Relaxed structures: Ni4AgCuSn2

A uniaxial stress strained Ni4AgCuSn2 along [100]. Positive strain is tensile. Indices refer to the conventional cell of the ordered crystal (P4/mmm). On the cubic axes of the simpler crystal in which Cu and Ag aren't told apart, [100] is of the type <110>. The atoms and the rest of the lattice relaxed, so that the only stress is the imposed one.

Ni4AgCuSn2 (P4/mmm), relaxed in PBEsol (VASP):
{"group": "P4/mmm", "cell": {"a": 4.136, "c": 6.301}, "sites": [["Ag", "1a", 0, 0, 0], ["Cu", "1d", 0.5, 0.5, 0.5], ["Ni", "4i", 0, 0.5, 0.2637], ["Sn", "1b", 0, 0, 0.5], ["Sn", "1c", 0.5, 0.5, 0]]}

Ni4AgCuSn2 (P4/mmm), relaxed in PBE (CP2K):
{"group": "P4/mmm", "cell": {"a": 4.233, "c": 6.468}, "sites": [["Ag", "1a", 0, 0, 0], ["Cu", "1d", 0.5, 0.5, 0.5], ["Ni", "4i", 0, 0.5, 0.2642], ["Sn", "1b", 0, 0, 0.5], ["Sn", "1c", 0.5, 0.5, 0]]}

Ni4AgCuSn2 (P4/mmm), -1% uniaxial strain along [100], relaxed in PBEsol (VASP):
{"group": "Pmmm", "cell": {"a": 4.095, "b": 4.108, "c": 6.402}, "sites": [["Ag", "1a", 0, 0, 0], ["Cu", "1h", 0.5, 0.5, 0.5], ["Ni", "2r", 0, 0.5, 0.2638], ["Ni", "2s", 0.5, 0, 0.2637], ["Sn", "1c", 0, 0, 0.5], ["Sn", "1f", 0.5, 0.5, 0]]}

Ni4AgCuSn2 (P4/mmm), -1% uniaxial strain along [100], relaxed in PBE (CP2K):
{"group": "Pmmm", "cell": {"a": 4.192, "b": 4.207, "c": 6.566}, "sites": [["Ag", "1a", 0, 0, 0], ["Cu", "1h", 0.5, 0.5, 0.5], ["Ni", "2r", 0, 0.5, 0.2639], ["Ni", "2s", 0.5, 0, 0.2638], ["Sn", "1c", 0, 0, 0.5], ["Sn", "1f", 0.5, 0.5, 0]]}

Ni4AgCuSn2 (P4/mmm), -0.5% uniaxial strain along [100], relaxed in PBEsol (VASP):
{"group": "Pmmm", "cell": {"a": 4.115, "b": 4.121, "c": 6.354}, "sites": [["Ag", "1a", 0, 0, 0], ["Cu", "1h", 0.5, 0.5, 0.5], ["Ni", "2r", 0, 0.5, 0.2637], ["Ni", "2s", 0.5, 0, 0.2637], ["Sn", "1c", 0, 0, 0.5], ["Sn", "1f", 0.5, 0.5, 0]]}

Ni4AgCuSn2 (P4/mmm), -0.5% uniaxial strain along [100], relaxed in PBE (CP2K):
{"group": "Pmmm", "cell": {"a": 4.213, "b": 4.219, "c": 6.518}, "sites": [["Ag", "1a", 0, 0, 0], ["Cu", "1h", 0.5, 0.5, 0.5], ["Ni", "2r", 0, 0.5, 0.264], ["Ni", "2s", 0.5, 0, 0.264], ["Sn", "1c", 0, 0, 0.5], ["Sn", "1f", 0.5, 0.5, 0]]}

Ni4AgCuSn2 (P4/mmm), +0.5% uniaxial strain along [100], relaxed in PBEsol (VASP):
{"group": "P4/mmm", "cell": {"a": 4.156, "c": 6.24}, "sites": [["Ag", "1a", 0, 0, 0], ["Cu", "1d", 0.5, 0.5, 0.5], ["Ni", "4i", 0, 0.5, 0.2636], ["Sn", "1b", 0, 0, 0.5], ["Sn", "1c", 0.5, 0.5, 0]]}

Ni4AgCuSn2 (P4/mmm), +0.5% uniaxial strain along [100], relaxed in PBE (CP2K):
{"group": "Pmmm", "cell": {"a": 4.253, "b": 4.255, "c": 6.406}, "sites": [["Ag", "1a", 0, 0, 0], ["Cu", "1h", 0.5, 0.5, 0.5], ["Ni", "2r", 0, 0.5, 0.2643], ["Ni", "2s", 0.5, 0, 0.2643], ["Sn", "1c", 0, 0, 0.5], ["Sn", "1f", 0.5, 0.5, 0]]}

Ni4AgCuSn2 (P4/mmm), +1% uniaxial strain along [100], relaxed in PBEsol (VASP):
{"group": "P4/mmm", "cell": {"a": 4.178, "c": 6.175}, "sites": [["Ag", "1a", 0, 0, 0], ["Cu", "1d", 0.5, 0.5, 0.5], ["Ni", "4i", 0, 0.5, 0.2635], ["Sn", "1b", 0, 0, 0.5], ["Sn", "1c", 0.5, 0.5, 0]]}

Ni4AgCuSn2 (P4/mmm), +1% uniaxial strain along [100], relaxed in PBE (CP2K):
{"group": "Pmmm", "cell": {"a": 4.273, "b": 4.277, "c": 6.343}, "sites": [["Ag", "1a", 0, 0, 0], ["Cu", "1h", 0.5, 0.5, 0.5], ["Ni", "2r", 0, 0.5, 0.2644], ["Ni", "2s", 0.5, 0, 0.2644], ["Sn", "1c", 0, 0, 0.5], ["Sn", "1f", 0.5, 0.5, 0]]}

Ni4AgCuSn2 (P4/mmm), +1% uniaxial strain along [100], other dimensions held, relaxed in PBEsol (VASP):
{"group": "Pmmm", "cell": {"a": 4.136, "b": 4.177, "c": 6.302}, "sites": [["Ag", "1a", 0, 0, 0], ["Cu", "1h", 0.5, 0.5, 0.5], ["Ni", "2r", 0, 0.5, 0.2639], ["Ni", "2s", 0.5, 0, 0.2637], ["Sn", "1c", 0, 0, 0.5], ["Sn", "1f", 0.5, 0.5, 0]]}

Ni4AgCuSn2 (P4/mmm), +1% uniaxial strain along [100], other dimensions held, relaxed in PBE (CP2K):
{"group": "Pmmm", "cell": {"a": 4.235, "b": 4.277, "c": 6.465}, "sites": [["Ag", "1a", 0, 0, 0], ["Cu", "1h", 0.5, 0.5, 0.5], ["Ni", "2r", 0, 0.5, 0.2646], ["Ni", "2s", 0.5, 0, 0.2642], ["Sn", "1c", 0, 0, 0.5], ["Sn", "1f", 0.5, 0.5, 0]]}
